Relaxed structures: HfZr2TiO8

The amount of La in HfZr2TiO8 was varied, by putting it in place of one Zr atom in cells of 48 and 24 atoms. In each cell the atoms and the lattice relaxed.

La substituting for Zr in HfZr2TiO8 (Cmmm), 12.5% La, relaxed in r2SCAN (VASP):
{"group": "Fmm2", "cell": {"a": 13.583, "b": 13.721, "c": 12.832}, "sites": [["Hf", "8c", 0, 0.2459, 0.2539], ["Hf", "8d", 0.2495, 0, 0.7502], ["La", "4a", 0, 0, 0.6224], ["O", "8c", 0, 0.1517, 0.12], ["O", "8c", 0, 0.1545, 0.3828], ["O", "8c", 0, 0.1563, 0.8782], ["O", "8c", 0, 0.1692, 0.6196], ["O", "8d", 0.0987, 0, 0.2472], ["O", "8d", 0.1027, 0, 0.7661], ["O", "8d", 0.1039, 0, 0.0031], ["O", "8d", 0.1112, 0, 0.4807], ["O", "16e", 0.1481, 0.2474, 0], ["O", "16e", 0.1521, 0.2459, 0.2499], ["O", "16e", 0.2441, 0.0945, 0.6201], ["O", "16e", 0.2484, 0.0959, 0.8791], ["Ti", "8c", 0, 0.2462, 0.0041], ["Ti", "8d", 0.2486, 0, 0.4976], ["Zr", "4a", 0, 0, 0.1221], ["Zr", "4a", 0, 0, 0.3711], ["Zr", "4a", 0, 0, 0.881], ["Zr", "8b", 0.25, 0.25, 0.1231], ["Zr", "8b", 0.25, 0.25, 0.3768]]}

La substituting for Zr in HfZr2TiO8 (Cmmm), 12.5% La, relaxed in PBEsol (VASP):
{"group": "Fmm2", "cell": {"a": 13.553, "b": 13.675, "c": 12.774}, "sites": [["Hf", "8c", 0, 0.2459, 0.2543], ["Hf", "8d", 0.2494, 0, 0.7503], ["La", "4a", 0, 0, 0.6222], ["O", "8c", 0, 0.1518, 0.1198], ["O", "8c", 0, 0.1543, 0.3832], ["O", "8c", 0, 0.1561, 0.8785], ["O", "8c", 0, 0.1688, 0.6197], ["O", "8d", 0.0987, 0, 0.247], ["O", "8d", 0.1023, 0, 0.7657], ["O", "8d", 0.1039, 0, 0.0031], ["O", "8d", 0.1112, 0, 0.4807], ["O", "16e", 0.1481, 0.2475, 0], ["O", "16e", 0.1522, 0.2458, 0.2498], ["O", "16e", 0.244, 0.0946, 0.6198], ["O", "16e", 0.2482, 0.096, 0.8793], ["Ti", "8c", 0, 0.2463, 0.0044], ["Ti", "8d", 0.2484, 0, 0.4979], ["Zr", "4a", 0, 0, 0.1219], ["Zr", "4a", 0, 0, 0.3707], ["Zr", "4a", 0, 0, 0.8812], ["Zr", "8b", 0.25, 0.25, 0.123], ["Zr", "8b", 0.25, 0.25, 0.3768]]}

La substituting for Zr in HfZr2TiO8 (Cmmm), 25% La, relaxed in r2SCAN (VASP):
24
Lattice="0 6.7988 0 -6.8863 0 0 3.4432 -3.3994 6.5123" pbc="T T T"
Hf 0 0 0.021
Hf -3.443 3.399 0.072
O 0 2.002 0.22
O 0 4.796 0.22
Zr -3.443 0 1.586
O -5.58 0 1.731
O -1.306 0 1.731
O -4.76 3.399 1.661
O -2.126 3.399 1.661
Zr 0 3.399 1.707
O -3.443 -1.502 3.006
O -3.443 1.502 3.006
Ti 0 0 3.21
Ti -3.443 3.399 3.239
O 0 2.007 3.303
O 0 4.792 3.303
O -1.17 0 4.819
O 1.17 0 4.819
O -2.163 3.399 4.833
O 2.163 3.399 4.833
La -3.443 0 4.852
Zr 0 3.399 4.854
O 0 -2.069 6.474
O 0 2.069 6.474

La substituting for Zr in HfZr2TiO8 (Cmmm), 25% La, relaxed in PBEsol (VASP):
24
Lattice="0 6.7836 0 -6.8589 0 0 3.4294 -3.3918 6.482" pbc="T T T"
Hf 0 0 0.021
Hf -3.429 3.392 0.076
O 0 2.003 0.213
O 0 4.78 0.213
Zr -3.429 0 1.575
O -5.557 0 1.723
O -1.302 0 1.723
O -4.744 3.392 1.66
O -2.115 3.392 1.66
Zr 0 3.392 1.701
O -3.429 -1.497 2.991
O -3.429 1.497 2.991
Ti 0 0 3.197
Ti -3.429 3.392 3.233
O 0 2.001 3.288
O 0 4.782 3.288
La -3.429 0 4.828
O -1.169 0 4.796
O 1.169 0 4.796
O -2.153 3.392 4.808
Zr 0 3.392 4.829
O 2.153 3.392 4.808
O 0 -2.064 6.441
O 0 2.064 6.441
